Relaxed structures from a DFT study of O on Te's site in Te (P3121)

They can include metastable forms and reference structures, such as a clean host or a free molecule. Learned potentials proposed many of the starting structures, and made any amorphous part.

A periodic cell (OTe116, charge -1, net moment 1 μB), relaxed in r2SCAN+rVV10:
117
Lattice="11.1806 11.6192 5.9455 -11.1806 11.6192 -5.9455 -6.7084 11.6192 11.8911" pbc="T T T"
O -10.444 12.238 -4.765
Te -5.056 8.785 -1.968
Te -7.384 12.604 -2.02
Te -9.586 16.439 -1.985
Te -5.095 16.52 -1.997
Te -5.057 6.715 0.01
Te -0.591 6.689 0.014
Te -7.3 10.583 -0.007
Te -2.808 10.598 0.016
Te -9.624 14.363 -0.018
Te -5.108 14.447 -0.033
Te -0.588 14.472 0.001
Te -11.785 18.333 0.017
Te -7.319 18.307 -0.004
Te -2.821 18.334 0.008
Te -0.283 22.576 0.176
Te 3.301 3.715 1.977
Te -1.047 3.838 1.987
Te -3.264 7.738 1.988
Te 1.191 7.723 1.992
Te -5.519 11.621 1.964
Te -1.034 11.626 2.002
Te 3.425 11.617 1.997
Te -12.261 15.487 1.971
Te -7.805 15.452 1.953
Te -3.322 15.464 1.958
Te 1.186 15.501 1.985
Te -5.527 19.349 1.962
Te -14.504 19.394 2.014
Te -10.017 19.38 2.001
Te -1.05 19.358 1.987
Te 3.451 19.361 2.005
Te -3.129 23.241 1.986
Te -7.301 12.648 3.95
Te -9.55 16.521 3.938
Te -7.3 20.402 3.948
Te -2.835 4.913 3.957
Te -5.058 8.777 3.968
Te -0.583 8.769 3.981
Te 3.863 8.758 3.973
Te 6.134 12.634 3.972
Te -2.824 12.653 3.983
Te 1.645 12.654 3.978
Te -5.076 16.519 3.956
Te -0.606 16.525 3.969
Te 3.897 16.515 3.966
Te -11.798 20.436 3.987
Te -2.846 20.373 3.962
Te 1.668 20.396 3.966
Te -5.013 24.238 3.961
Te -0.546 24.24 4.007
Te -7.295 10.584 5.934
Te -9.526 14.487 5.94
Te 8.348 14.459 5.939
Te -7.304 18.343 5.935
Te -2.853 18.31 5.945
Te -11.775 18.353 5.95
Te 1.63 18.352 5.945
Te -5.062 22.192 5.947
Te -2.862 26.073 5.925
Te -2.807 10.596 5.972
Te 1.659 10.596 5.961
Te 6.199 10.599 5.968
Te -5.071 14.466 5.951
Te -0.586 14.477 5.955
Te 3.902 14.457 5.955
Te -14.023 22.198 6.004
Te -9.517 22.212 5.956
Te -0.636 22.26 5.952
Te -7.292 26.074 5.954
Te -5.504 11.62 7.9
Te 3.46 11.627 7.932
Te -7.742 15.535 7.919
Te 1.202 15.53 7.926
Te 5.685 15.485 7.938
Te -1.083 19.337 7.937
Te 3.418 19.347 7.944
Te -9.986 19.373 7.932
Te -5.531 19.364 7.915
Te -12.24 23.244 7.947
Te -7.736 23.239 7.943
Te -3.271 23.215 7.93
Te -9.99 27.108 7.941
Te -5.499 27.107 7.92
Te -1.047 11.634 7.972
Te -3.317 15.461 7.973
Te 1.17 23.234 7.951
Te -7.352 12.674 9.828
Te 1.667 12.652 9.919
Te -9.54 16.535 9.911
Te -0.59 16.524 9.929
Te 3.896 16.512 9.923
Te -2.862 20.337 9.925
Te -7.291 20.374 9.918
Te 1.641 20.377 9.934
Te -9.528 24.277 9.925
Te -5.062 24.265 9.927
Te -0.614 24.263 9.925
Te -7.287 28.154 9.92
Te -2.848 28.159 9.919
Te -2.865 12.625 9.968
Te -5.087 16.366 10.006
Te -5.093 32.108 9.983
Te -0.588 14.457 11.905
Te -2.86 18.268 11.908
Te 1.666 18.335 11.937
Te 6.121 18.35 11.913
Te -5.066 22.204 11.908
Te -0.625 22.181 11.892
Te -2.829 26.089 11.895
Te -5.062 29.998 11.912
Te -5.247 14.153 11.961
Te -1.072 19.348 13.878
Te 3.444 19.379 13.916
Te 1.168 23.213 13.856
Te -1.03 27.105 13.873
Te 1.709 20.447 15.929

A periodic cell (OTe53), relaxed in r2SCAN+rVV10 with forces of up to 0.16 eV/Å left:
54
Lattice="-13.4167 0 0 -6.7084 -11.6192 0 -6.7084 3.8731 11.8911" pbc="T T T"
Te -18.621 -9.096 0.039
Te -13.968 -8.814 0.009
Te -16.23 -4.971 0.007
Te -11.741 -4.88 0.028
Te -7.268 -4.917 0.022
Te -4.978 -1.061 0.003
Te -9.488 -1.035 0.092
Te -13.667 -0.657 0.096
O -19.371 -11.028 1.131
Te -16.769 -7.871 1.953
Te -12.179 -7.737 1.965
Te -7.728 -7.729 1.96
Te -14.466 -3.87 1.975
Te -9.913 -3.902 2.02
Te -5.465 -3.873 1.986
Te -7.625 0.02 2.003
Te -3.192 0.043 1.978
Te -18.442 -6.758 3.915
Te -13.963 -6.726 3.909
Te -9.478 -6.606 3.863
Te -16.214 -2.828 3.928
Te -9.459 0.971 3.919
Te -4.994 1.058 3.941
Te -11.653 -2.852 3.964
Te -7.199 -2.812 3.957
Te -14.241 1.302 4.279
Te -13.976 -8.85 5.89
Te -11.738 -4.956 5.934
Te -16.256 -4.926 5.933
Te -18.504 -8.852 5.956
Te -22.96 -8.786 5.96
Te -20.663 -4.92 5.951
Te -9.411 -1.054 6
Te -18.415 -1.023 5.97
Te -14.062 -0.89 5.995
Te -12.107 -7.765 7.821
Te -16.677 -7.764 7.884
Te -18.891 -3.852 7.935
Te -14.492 -3.793 7.901
Te -21.104 -7.712 7.968
Te -9.951 -3.912 7.986
Te -7.663 0.027 7.974
Te -16.647 0.073 7.963
Te -12.211 0.063 7.976
Te -13.992 -6.658 9.813
Te -18.426 -6.721 9.859
Te -20.653 -2.821 9.893
Te -16.217 -2.745 9.862
Te -13.972 1.11 9.921
Te -9.422 1.062 9.941
Te -22.918 -6.732 9.96
Te -11.717 -2.98 9.965
Te -18.436 1.175 9.985
Te -16.235 -4.894 11.852

A periodic cell (OTe53), relaxed in r2SCAN+rVV10 with forces of up to 0.26 eV/Å left:
54
Lattice="-13.4167 0 0 -6.7084 -11.6192 0 -6.7084 3.8731 11.8911" pbc="T T T"
Te -9.544 -8.794 0.008
Te -16.251 -4.953 0.035
Te -11.756 -4.9 0.014
Te -7.279 -4.877 0.006
Te -5.04 -1.035 0.006
Te -9.553 -0.967 0.067
Te -16.671 -7.693 1.94
Te -12.186 -7.708 1.978
Te -7.729 -7.716 1.975
Te -14.491 -3.841 1.982
Te -9.976 -3.824 1.993
Te -5.486 -3.821 1.994
Te -7.667 0.052 1.99
Te -3.213 0.06 2.023
O -12.828 0.027 2.502
Te -13.828 0.903 3.785
Te -18.458 -6.738 3.905
Te -13.973 -6.692 3.918
Te -9.474 -6.677 3.924
Te -11.745 -2.771 3.919
Te -7.241 -2.782 3.945
Te -9.495 1.06 3.874
Te -16.241 -2.847 3.957
Te -4.982 1.096 3.953
Te -18.585 -8.938 5.799
Te -22.904 -8.787 5.929
Te -14.014 -8.814 5.922
Te -20.693 -4.905 5.942
Te -11.768 -4.85 5.893
Te -14.045 -1.018 5.893
Te -9.499 -0.984 5.917
Te -16.28 -5.001 5.973
Te -18.448 -1.002 5.983
Te -16.698 -7.78 7.908
Te -21.115 -7.719 7.909
Te -12.215 -7.735 7.891
Te -14.51 -3.898 7.938
Te -18.909 -3.841 7.925
Te -9.949 -3.813 7.897
Te -7.701 0.046 7.901
Te -16.635 0.059 7.958
Te -12.181 0.073 7.964
Te -14.078 -6.808 9.854
Te -22.852 -6.705 9.887
Te -18.418 -6.711 9.874
Te -20.666 -2.816 9.877
Te -16.219 -2.826 9.888
Te -11.73 -2.778 9.866
Te -18.425 1.069 9.889
Te -13.957 1.133 9.928
Te -9.558 1.102 9.853
Te -7.575 2.655 11.618
Te -20.674 -4.922 11.885
Te -11.746 -4.865 11.861

A periodic cell (OTe53), relaxed in r2SCAN+rVV10 with forces of up to 0.17 eV/Å left:
54
Lattice="-13.4167 0 0 -6.7084 -11.6192 0 -6.7084 3.8731 11.8911" pbc="T T T"
Te -13.952 -8.786 0.005
Te -9.532 -8.815 0.026
Te -11.766 -4.865 0.028
Te -7.319 -4.903 0.045
Te -5.045 -1.062 0.024
Te -16.261 -5.012 0.071
Te -9.565 -0.936 0.055
Te -16.637 -7.688 1.969
Te -12.168 -7.703 1.984
Te -7.738 -7.731 1.999
Te -14.484 -3.868 2.001
Te -5.508 -3.842 2.016
Te -10.062 -3.714 2.011
Te -7.675 0.045 1.989
Te -3.213 0.008 2.028
O -12.626 -0.437 2.796
Te -18.441 -6.755 3.937
Te -13.948 -6.679 3.923
Te -9.48 -6.665 3.929
Te -11.871 -2.556 3.89
Te -13.706 0.685 3.857
Te -9.472 1.078 3.879
Te -4.969 1.07 3.949
Te -16.247 -2.893 3.986
Te -7.255 -2.789 3.958
Te -18.532 -8.967 5.853
Te -22.874 -8.802 5.905
Te -13.989 -8.826 5.928
Te -11.769 -4.75 5.852
Te -9.547 -0.993 5.903
Te -16.276 -5.046 5.99
Te -20.7 -4.913 5.951
Te -14.093 -1.121 5.98
Te -18.459 -1.02 5.989
Te -16.695 -7.796 7.919
Te -12.205 -7.764 7.89
Te -21.112 -7.734 7.908
Te -18.91 -3.85 7.936
Te -9.973 -3.777 7.869
Te -7.724 0.015 7.89
Te -14.496 -3.949 7.966
Te -12.207 0.045 8.017
Te -16.656 0.06 7.973
Te -9.594 1.036 9.846
Te -14.051 -6.873 9.862
Te -22.84 -6.677 9.868
Te -18.421 -6.733 9.89
Te -16.218 -2.855 9.907
Te -20.654 -2.809 9.889
Te -11.723 -2.767 9.882
Te -18.46 1.089 9.875
Te -13.991 1.114 9.974
Te -7.62 2.542 11.561
Te -25.107 -4.868 11.875

A periodic cell (OTe116, charge -2), relaxed in r2SCAN+rVV10 with forces of up to 0.11 eV/Å left:
117
Lattice="11.1806 11.6192 5.9455 -11.1806 11.6192 -5.9455 -6.7084 11.6192 11.8911" pbc="T T T"
Te -7.365 12.654 -2.036
Te -9.572 16.426 -2.002
Te -5.11 16.525 -1.986
Te -5.081 8.816 -1.941
Te -5.072 6.724 0.035
Te -0.591 6.692 0.016
Te -7.312 10.612 -0.006
Te -2.825 10.602 0.034
Te -9.574 14.37 0.013
Te -5.113 14.44 -0.012
Te -0.606 14.475 0.035
Te -11.791 18.335 0.045
Te -7.311 18.309 0.016
Te -2.837 18.324 0.019
Te 0.085 22.981 0.796
Te 3.22 3.672 1.918
Te -1.038 3.824 1.973
Te -3.271 7.734 2.008
Te 1.189 7.71 2.006
Te -5.544 11.613 1.988
Te -1.047 11.624 2.016
Te 3.448 11.606 2.012
Te -12.23 15.466 2.004
Te -7.767 15.459 1.989
Te -3.334 15.461 1.985
Te 1.183 15.492 2.008
Te -14.505 19.395 2.042
Te -10.017 19.38 2.022
Te -5.511 19.352 1.982
Te -1.052 19.371 1.973
Te 3.434 19.369 2.019
Te -3.066 23.281 2.021
O 0.581 23.124 2.862
Te -2.807 4.886 3.968
Te -5.063 8.78 3.986
Te -0.587 8.776 3.989
Te 3.864 8.756 3.982
Te 6.164 12.626 3.994
Te -7.316 12.662 3.98
Te -2.832 12.671 3.992
Te 1.66 12.655 3.986
Te -9.519 16.537 3.977
Te -5.085 16.521 3.986
Te -0.61 16.539 3.969
Te 3.917 16.522 3.972
Te -7.278 20.412 3.965
Te -2.815 20.389 3.962
Te 1.64 20.426 3.969
Te -11.788 20.467 4.005
Te -4.982 24.248 3.981
Te -0.583 24.159 4.056
Te 1.639 18.376 5.933
Te -7.294 10.57 5.963
Te -2.802 10.603 5.979
Te 1.682 10.595 5.977
Te 6.229 10.598 5.994
Te 8.327 14.449 5.954
Te -9.459 14.524 6.004
Te -5.083 14.453 5.983
Te -0.573 14.48 5.965
Te 3.914 14.467 5.97
Te -2.861 18.302 5.96
Te -11.754 18.377 5.978
Te -7.3 18.358 5.973
Te -13.996 22.2 6.011
Te -9.503 22.222 5.968
Te -5.057 22.198 5.983
Te -2.827 26.033 5.951
Te -7.298 26.093 5.966
Te -0.659 22.147 6.065
Te 3.489 11.633 7.939
Te 1.204 15.529 7.942
Te 5.708 15.501 7.945
Te -5.525 19.419 7.936
Te 3.416 19.373 7.944
Te -5.507 11.58 7.95
Te -1.045 11.646 7.968
Te -3.31 15.482 7.977
Te -7.674 15.586 7.985
Te -1.088 19.316 7.97
Te -9.993 19.412 7.965
Te -3.285 23.226 7.988
Te 1.173 23.208 7.993
Te -12.217 23.252 7.95
Te -7.737 23.267 7.957
Te -10.017 27.104 7.95
Te -5.541 27.114 7.962
Te 1.69 12.656 9.918
Te -9.517 16.544 9.929
Te -0.59 16.525 9.932
Te 3.907 16.539 9.922
Te -7.293 20.412 9.928
Te 1.635 20.387 9.942
Te -9.535 24.3 9.937
Te -2.817 28.147 9.927
Te -7.318 28.173 9.935
Te -7.332 12.408 9.977
Te -2.872 12.633 9.967
Te -5.067 16.448 9.963
Te -2.858 20.339 9.957
Te -5.074 24.279 9.953
Te -0.592 24.258 9.97
Te -5.09 32.075 9.971
Te -5.408 14.021 11.882
Te -0.598 14.441 11.907
Te -2.902 18.214 11.916
Te 1.634 18.32 11.936
Te 6.123 18.336 11.931
Te -5.057 22.197 11.934
Te -0.569 22.182 11.945
Te -2.808 26.08 11.919
Te -5.053 29.971 11.918
Te -1.094 19.309 13.893
Te 3.401 19.371 13.924
Te 1.252 23.213 13.912
Te -1.003 27.111 13.884
Te 1.662 20.432 15.931

A periodic cell (OTe53, charge -2), relaxed in r2SCAN+rVV10 with forces of up to 0.22 eV/Å left:
54
Lattice="-13.4167 0 0 -6.7084 -11.6192 0 -6.7084 3.8731 11.8911" pbc="T T T"
Te -9.534 -8.912 0.025
Te -11.787 -4.884 0.017
Te -9.555 -1.049 0.033
Te -13.905 -1.077 0.06
Te -16.709 -7.752 1.936
Te -12.206 -7.743 1.973
Te -7.721 -7.737 1.96
Te -9.983 -3.859 2.014
Te -14.43 -3.78 1.953
Te -5.492 -3.848 1.966
Te -7.598 -0.013 1.967
Te -2.841 -0.027 2.005
O -12.397 0.372 2.794
Te -18.452 -6.768 3.902
Te -9.488 -6.755 3.922
Te -13.972 -6.735 3.921
Te -16.214 -2.787 3.903
Te -7.26 -2.822 3.929
Te -13.76 1.007 3.854
Te -9.401 1.006 3.868
Te -4.838 0.978 3.889
Te -11.757 -2.839 3.953
Te -22.938 -8.866 5.923
Te -18.541 -8.897 5.868
Te -14.038 -8.884 5.899
Te -20.721 -4.915 5.94
Te -16.274 -4.933 5.928
Te -11.806 -4.943 5.914
Te -14.036 -1.007 5.937
Te -9.524 -1.04 5.909
Te -18.428 -1.015 5.951
Te -21.126 -7.774 7.908
Te -16.648 -7.814 7.927
Te -12.255 -7.767 7.907
Te -18.928 -3.854 7.931
Te -14.537 -3.899 7.933
Te -9.998 -3.865 7.93
Te -7.779 0.027 7.936
Te -12.245 0.012 7.985
Te -16.655 0.057 7.994
Te -22.873 -6.777 9.883
Te -18.377 -6.82 9.894
Te -14.013 -6.805 9.933
Te -16.27 -2.893 9.892
Te -11.81 -2.877 9.893
Te -20.701 -2.815 9.871
Te -9.677 1.03 9.879
Te -18.531 1.116 9.938
Te -14.1 1.073 9.93
Te -11.83 -4.985 11.856
Te -20.706 -4.939 11.882
Te -14.077 -1.049 11.88
Te -9.582 -1.033 11.851
Te -11.7 2.722 11.862

A periodic cell (OTe53, charge -1, net moment 1 μB), relaxed in r2SCAN+rVV10 with forces of up to 0.18 eV/Å left:
54
Lattice="-13.4167 0 0 -6.7084 -11.6192 0 -6.7084 3.8731 11.8911" pbc="T T T"
Te -18.47 -8.792 0.005
Te -14.011 -8.824 0.014
Te -9.564 -8.838 0.006
Te -16.211 -4.871 0.022
Te -11.783 -4.911 0.038
Te -7.326 -4.927 0.002
Te -9.618 -1.002 0.087
Te -13.777 -0.818 0.305
Te -12.222 -7.754 1.998
Te -7.739 -7.762 1.954
Te -16.701 -7.747 1.975
Te -9.987 -3.856 2.018
Te -5.519 -3.855 1.985
Te -14.447 -3.834 2.025
Te -7.725 0.006 1.995
Te -3.141 -0.009 1.99
O -13.022 0.125 1.964
Te -13.876 0.902 3.664
Te -9.475 -6.756 3.936
Te -18.477 -6.731 3.917
Te -16.258 -2.818 3.94
Te -9.556 0.986 3.893
Te -4.988 1.026 3.949
Te -13.976 -6.73 3.964
Te -11.725 -2.84 3.965
Te -7.269 -2.829 3.953
Te -22.882 -8.884 5.921
Te -18.561 -8.877 5.882
Te -14.098 -0.969 5.9
Te -14.022 -8.83 5.957
Te -16.291 -4.951 5.956
Te -20.72 -4.945 5.962
Te -11.798 -4.948 5.957
Te -18.456 -1.037 5.975
Te -9.51 -1.019 5.972
Te -21.14 -7.784 7.937
Te -16.722 -7.794 7.889
Te -12.22 -7.745 7.918
Te -18.947 -3.867 7.943
Te -14.536 -3.875 7.922
Te -10.001 -3.867 7.945
Te -12.296 0.024 7.941
Te -16.671 0.031 7.961
Te -7.716 0.045 7.95
Te -22.914 -6.751 9.907
Te -18.438 -6.753 9.867
Te -14.002 -6.734 9.945
Te -20.699 -2.831 9.898
Te -16.25 -2.837 9.884
Te -11.763 -2.83 9.894
Te -14.043 1.06 9.913
Te -9.455 1.105 9.93
Te -18.499 1.087 9.962
Te -11.749 2.794 11.886

A periodic cell (OTe53, charge -1, net moment 1 μB), relaxed in r2SCAN+rVV10 with forces of up to 0.12 eV/Å left:
54
Lattice="-13.4167 0 0 -6.7084 -11.6192 0 -6.7084 3.8731 11.8911" pbc="T T T"
Te -18.481 -8.793 0.005
Te -14.019 -8.842 0.022
Te -9.569 -8.847 0.008
Te -16.214 -4.886 0.022
Te -11.793 -4.92 0.038
Te -7.335 -4.938 0.01
Te -9.617 -1.035 0.076
Te -13.804 -0.82 0.287
O -13.023 0.172 1.848
Te -16.708 -7.759 1.98
Te -12.225 -7.773 1.999
Te -7.757 -7.76 1.956
Te -10.005 -3.864 2.027
Te -5.529 -3.87 1.988
Te -14.457 -3.849 2.022
Te -7.742 -0.013 2.001
Te -3.161 -0.026 1.978
Te -13.885 0.883 3.652
Te -9.489 -6.767 3.94
Te -18.492 -6.749 3.922
Te -16.26 -2.824 3.938
Te -9.541 0.983 3.92
Te -4.979 1.014 3.946
Te -13.981 -6.738 3.96
Te -11.748 -2.848 3.975
Te -7.275 -2.841 3.957
Te -22.891 -8.898 5.921
Te -18.579 -8.891 5.889
Te -14.103 -0.949 5.914
Te -14.016 -8.834 5.958
Te -20.729 -4.957 5.964
Te -16.298 -4.96 5.951
Te -11.802 -4.959 5.959
Te -18.457 -1.049 5.966
Te -9.523 -1.039 5.977
Te -21.166 -7.789 7.936
Te -16.744 -7.804 7.888
Te -12.22 -7.755 7.921
Te -18.955 -3.886 7.944
Te -14.546 -3.89 7.924
Te -10.007 -3.887 7.95
Te -16.672 0.014 7.952
Te -12.304 0.026 7.953
Te -7.727 0.023 7.952
Te -22.93 -6.761 9.912
Te -18.446 -6.769 9.873
Te -14.011 -6.728 9.939
Te -20.705 -2.858 9.903
Te -16.259 -2.85 9.884
Te -11.769 -2.847 9.901
Te -14.049 1.06 9.919
Te -9.458 1.091 9.93
Te -18.501 1.062 9.951
Te -11.746 2.78 11.889

A periodic cell (OTe53, charge -2), relaxed in r2SCAN+rVV10 with forces of up to 0.10 eV/Å left:
54
Lattice="-13.4167 0 0 -6.7084 -11.6192 0 -6.7084 3.8731 11.8911" pbc="T T T"
Te -13.994 -8.811 0.034
Te -9.51 -8.822 0.045
Te -2.896 -4.945 0.021
Te -11.773 -4.866 0.069
Te -7.316 -4.926 0.062
Te -9.488 -1.037 0.121
Te -4.911 -0.997 0.079
Te -13.654 -0.655 0.143
O -19.124 -11.061 0.984
Te -16.855 -7.919 1.93
Te -12.194 -7.759 1.997
Te -7.677 -7.78 2.004
Te -14.521 -3.902 1.998
Te -5.522 -3.878 2.032
Te -7.661 0.01 2.043
Te -10.011 -3.84 2.078
Te -2.928 0.055 2.087
Te -18.52 -6.873 3.939
Te -14.013 -6.771 3.929
Te -13.727 0.767 3.854
Te -9.515 0.97 3.944
Te -9.458 -6.763 3.961
Te -16.243 -2.858 3.972
Te -11.783 -2.803 3.997
Te -7.262 -2.849 4.003
Te -4.881 1.027 3.976
Te -18.729 -9.055 5.874
Te -14.051 -8.88 5.896
Te -22.959 -8.847 6.003
Te -20.713 -4.973 5.995
Te -16.311 -4.981 5.978
Te -11.816 -4.954 5.961
Te -9.517 -1.056 6.016
Te -18.424 -1.011 6.007
Te -14.095 -1.037 5.971
Te -12.221 -7.774 7.849
Te -16.835 -7.846 7.857
Te -21.195 -7.752 7.984
Te -18.953 -3.868 7.97
Te -14.539 -3.854 7.95
Te -10.065 -3.904 7.98
Te -7.772 0.027 7.992
Te -16.663 0.064 8.005
Te -12.338 0.066 7.977
Te -14.069 -6.725 9.772
Te -18.418 -6.767 9.908
Te -20.719 -2.833 9.922
Te -16.248 -2.831 9.933
Te -22.955 -6.727 9.971
Te -11.808 -2.878 9.95
Te -18.466 1.14 9.984
Te -14.041 1.11 9.966
Te -9.517 1.098 9.974
Te -11.982 -5.178 11.855

A periodic cell (OTe53), relaxed in HSE06:
54
Lattice="-13.4167 0 0 -6.7084 -11.6192 0 -6.7084 3.8731 11.8911" pbc="T T T"
Te -13.983 -8.792 0.025
Te -11.736 -4.933 0.039
Te -16.181 -4.844 0.016
Te -9.499 -1.008 0.043
Te -14.039 -0.855 0.383
Te -7.766 -7.737 1.931
Te -12.256 -7.758 2.017
Te -16.666 -7.682 1.981
Te -14.483 -3.86 2.029
Te -9.972 -3.91 2.008
Te -5.562 -3.845 1.962
O -13.258 0.047 1.998
Te -7.729 0.011 1.996
Te -3.375 0 1.98
Te -14.1 0.905 3.614
Te -9.438 -6.783 3.928
Te -18.427 -6.7 3.916
Te -16.24 -2.857 3.947
Te -7.258 -2.843 3.94
Te -9.44 1.019 3.939
Te -13.95 -6.744 3.986
Te -11.67 -2.953 3.979
Te -5.047 1.028 3.987
Te -14.088 -1.022 5.826
Te -22.772 -8.87 5.876
Te -18.447 -8.752 5.907
Te -20.689 -4.901 5.946
Te -13.988 -8.769 6.024
Te -11.736 -4.95 5.977
Te -16.248 -4.912 5.955
Te -18.463 -1.024 5.968
Te -9.446 -0.967 5.974
Te -12.336 0.002 7.845
Te -21.114 -7.766 7.91
Te -16.735 -7.741 7.913
Te -18.976 -3.867 7.936
Te -14.529 -3.863 7.921
Te -9.985 -3.863 7.936
Te -16.717 0.002 7.948
Te -12.299 -7.72 8.028
Te -7.706 0.037 7.967
Te -13.999 1.024 9.84
Te -22.843 -6.788 9.889
Te -18.448 -6.749 9.879
Te -20.672 -2.866 9.905
Te -16.224 -2.855 9.88
Te -11.715 -2.812 9.868
Te -18.403 0.989 9.938
Te -14.032 -6.702 10.019
Te -9.372 1.106 9.953
Te -16.245 -4.909 11.883
Te -25.093 -4.793 11.882
Te -13.997 -1.01 11.863
Te -11.791 2.81 11.853

A periodic cell (OTe53, charge -1, net moment 1 μB), relaxed in HSE06:
54
Lattice="-13.4167 0 0 -6.7084 -11.6192 0 -6.7084 3.8731 11.8911" pbc="T T T"
Te -18.642 -9.041 0.02
Te -13.947 -8.776 0.009
Te -16.214 -4.91 0.008
Te -7.255 -4.875 0.025
Te -11.716 -4.822 0.029
Te -4.933 -0.999 0.026
Te -9.457 -1.01 0.077
Te -13.638 -0.629 0.106
O -19.384 -10.99 1.129
Te -16.846 -7.893 1.942
Te -12.204 -7.741 1.971
Te -7.758 -7.737 1.971
Te -14.493 -3.873 1.988
Te -9.963 -3.86 2.025
Te -5.512 -3.866 1.996
Te -7.701 0.031 2.024
Te -3.132 0.046 1.981
Te -18.464 -6.822 3.924
Te -13.946 -6.76 3.915
Te -9.46 -6.705 3.922
Te -16.194 -2.845 3.937
Te -4.898 1.027 3.936
Te -11.651 -2.866 3.985
Te -7.202 -2.848 3.966
Te -9.447 0.988 3.968
Te -13.99 1.104 4.058
Te -18.567 -8.867 5.933
Te -13.933 -8.797 5.9
Te -16.239 -4.893 5.939
Te -11.744 -4.905 5.947
Te -22.917 -8.76 5.959
Te -20.659 -4.894 5.964
Te -18.379 -0.971 5.968
Te -9.425 -1.016 6.002
Te -14.019 -0.873 5.982
Te -12.157 -7.745 7.841
Te -16.753 -7.775 7.876
Te -18.93 -3.852 7.937
Te -14.527 -3.816 7.909
Te -21.193 -7.716 7.963
Te -10.031 -3.904 7.971
Te -7.713 0.04 7.973
Te -16.678 0.086 7.961
Te -12.262 0.104 7.979
Te -13.975 -6.736 9.769
Te -18.392 -6.757 9.876
Te -20.651 -2.861 9.897
Te -16.195 -2.811 9.882
Te -9.43 1.044 9.938
Te -13.964 1.085 9.935
Te -22.922 -6.746 9.951
Te -11.73 -2.981 9.963
Te -18.396 1.145 9.965
Te -16.2 -4.884 11.874

A periodic cell (OTe53, charge -2), relaxed in HSE06:
54
Lattice="-13.4167 0 0 -6.7084 -11.6192 0 -6.7084 3.8731 11.8911" pbc="T T T"
Te -7.331 -4.841 0.039
Te -11.812 -4.726 0.01
Te -13.892 -0.965 0.028
Te -16.752 -7.747 1.917
Te -12.256 -7.689 1.944
Te -2.959 -0.07 1.899
Te -7.698 0.034 1.926
Te -7.788 -7.75 1.965
Te -14.472 -3.774 1.957
Te -5.549 -3.844 1.996
Te -10.191 -3.648 2.026
O -12.381 -0.421 3.064
Te -18.459 -6.823 3.905
Te -13.961 -6.699 3.901
Te -9.495 -6.74 3.913
Te -16.213 -2.836 3.933
Te -7.26 -2.813 3.942
Te -11.928 -2.526 3.94
Te -13.69 0.665 3.881
Te -4.835 0.971 3.857
Te -9.398 1.053 3.859
Te -18.49 -8.897 5.877
Te -22.87 -8.826 5.863
Te -13.982 -8.781 5.891
Te -16.263 -4.909 5.933
Te -7.288 -4.856 5.935
Te -11.81 -4.776 5.859
Te -9.563 -0.961 5.876
Te -5.017 -0.935 5.941
Te -14.105 -1.015 6.071
Te -21.171 -7.757 7.874
Te -16.717 -7.804 7.87
Te -12.296 -7.769 7.897
Te -14.56 -3.916 7.934
Te -18.987 -3.824 7.917
Te -10.107 -3.784 7.865
Te -7.853 0.034 7.897
Te -12.288 0.022 8.012
Te -16.807 0.126 7.99
Te -22.864 -6.719 9.832
Te -9.624 0.995 9.844
Te -18.383 -6.805 9.858
Te -14.004 -6.793 9.892
Te -16.243 -2.886 9.896
Te -11.801 -2.855 9.883
Te -20.694 -2.789 9.861
Te -18.621 1.22 9.925
Te -14.032 1.072 9.95
Te -11.774 -4.923 11.816
Te -16.217 -4.944 11.888
Te -20.685 -4.841 11.854
Te -9.535 -0.974 11.873
Te -11.629 2.833 11.876
Te -16.249 2.942 11.883

A periodic cell (OTe53, charge +2), relaxed in HSE06:
54
Lattice="-13.4167 0 0 -6.7084 -11.6192 0 -6.7084 3.8731 11.8911" pbc="T T T"
Te -14.054 -8.743 0.021
Te -11.82 -4.981 0.05
Te -13.291 -0.991 0.003
Te -5.116 -1.021 0.048
Te -18.35 -8.701 0.053
Te -16.239 -4.86 0.074
Te -7.291 -4.943 0.072
O -11.463 -0.528 0.651
Te -12.299 -7.752 1.984
Te -7.777 -7.749 1.95
Te -10.051 -3.962 2.029
Te -14.5 -3.861 2.041
Te -5.57 -3.836 2.037
Te -8.075 0.004 2.03
Te -3.395 0.022 1.997
Te -16.675 -7.649 2.057
Te -9.486 -6.67 3.833
Te -5.137 0.979 3.932
Te -13.98 -6.725 3.961
Te -18.435 -6.628 3.97
Te -11.717 -2.969 4.026
Te -16.224 -2.828 3.986
Te -7.319 -2.847 3.979
Te -9.717 1.008 3.993
Te -14.307 1.287 4.389
Te -22.863 -8.824 5.882
Te -14.096 -8.841 5.908
Te -18.431 -8.643 6.032
Te -11.752 -4.98 5.987
Te -20.705 -4.872 5.984
Te -16.231 -4.858 5.981
Te -18.5 -1.051 5.955
Te -9.616 -0.997 6.041
Te -14.018 -0.901 6.087
Te -12.247 -7.927 7.806
Te -16.698 -0.062 7.892
Te -21.1 -7.759 7.975
Te -16.719 -7.676 7.992
Te -9.987 -3.915 7.98
Te -18.981 -3.838 7.962
Te -14.487 -3.847 7.954
Te -12.233 0.083 8.017
Te -7.841 0.05 7.972
Te -22.943 -6.737 9.787
Te -13.737 -6.847 9.932
Te -18.516 -6.714 9.92
Te -20.716 -2.827 9.909
Te -16.209 -2.84 9.893
Te -18.475 0.933 9.87
Te -11.714 -2.876 9.951
Te -14.032 0.98 9.995
Te -9.464 1.098 10
Te -16.435 2.736 11.809
Te -16.218 -4.91 11.867
